Relaxed structures: NiAs

Hydrostatic pressure was applied to NiAs. The atoms and the lattice relaxed at each pressure.

NiAs (P63/mmc), relaxed in MS2 (VASP):
{"group": "P6_3/mmc", "cell": {"a": 3.574, "c": 4.964}, "sites": [["As", "2c", "1/3", "2/3", 0.25], ["Ni", "2a", 0, 0, 0]]}

NiAs (P63/mmc), at 5 GPa, relaxed in LDA (GPAW):
{"group": "P6_3/mmc", "cell": {"a": 3.539, "c": 4.848}, "sites": [["As", "2c", "1/3", "2/3", 0.25], ["Ni", "2a", 0, 0, 0]]}

NiAs (P63/mmc), at 10 GPa, relaxed in LDA (GPAW):
{"group": "P6_3/mmc", "cell": {"a": 3.509, "c": 4.811}, "sites": [["As", "2c", "1/3", "2/3", 0.25], ["Ni", "2a", 0, 0, 0]]}

NiAs (P63/mmc), at 15 GPa, relaxed in PBEsol (VASP):
{"group": "P6_3/mmc", "cell": {"a": 3.504, "c": 4.817}, "sites": [["As", "2c", "1/3", "2/3", 0.25], ["Ni", "2a", 0, 0, 0]]}

NiAs (P63/mmc), at 15 GPa, relaxed in LDA (GPAW):
{"group": "P6_3/mmc", "cell": {"a": 3.482, "c": 4.777}, "sites": [["As", "2c", "1/3", "2/3", 0.25], ["Ni", "2a", 0, 0, 0]]}

NiAs (P63/mmc), at 15 GPa, relaxed in MS2 (VASP):
{"group": "P6_3/mmc", "cell": {"a": 3.484, "c": 4.83}, "sites": [["As", "2c", "1/3", "2/3", 0.25], ["Ni", "2a", 0, 0, 0]]}
